Relaxed structures: ZnAl2S4

In ZnAl2S4, every Al atom was replaced by Sc, Cr, Ga or In. Each began in the structure of ZnAl2S4, and the atoms and the lattice relaxed within its symmetry.

ZnSc2S4 (Fd-3m), relaxed in PBEsol (VASP):
{"group": "Fd-3m", "origin": 2, "cell": {"a": 10.402}, "sites": [["S", "32e", 0.0044, 0.0044, 0.2456], ["Sc", "16c", 0, 0, 0], ["Zn", "8b", 0.125, 0.125, 0.625]]}

ZnCr2S4 (Fd-3m), spin-polarized, relaxed in PBEsol (VASP):
{"group": "Fd-3m", "origin": 2, "cell": {"a": 9.88}, "sites": [["Cr", "16c", 0, 0, 0], ["S", "32e", 0.0103, 0.0103, 0.2397], ["Zn", "8b", 0.125, 0.125, 0.625]]}

ZnGa2S4 (Fd-3m), relaxed in PBEsol (VASP):
{"group": "Fd-3m", "origin": 2, "cell": {"a": 10.091}, "sites": [["Ga", "16c", 0, 0, 0], ["S", "32e", 0.0083, 0.0083, 0.2417], ["Zn", "8b", 0.125, 0.125, 0.625]]}

ZnCr2S4 (Fd-3m), held on the lattice of ZnAl2S4, spin-polarized, relaxed in PBEsol (VASP):
{"group": "Fd-3m", "origin": 2, "cell": {"a": 9.976}, "sites": [["Cr", "16c", 0, 0, 0], ["S", "32e", 0.0107, 0.0107, 0.2393], ["Zn", "8b", 0.125, 0.125, 0.625]]}
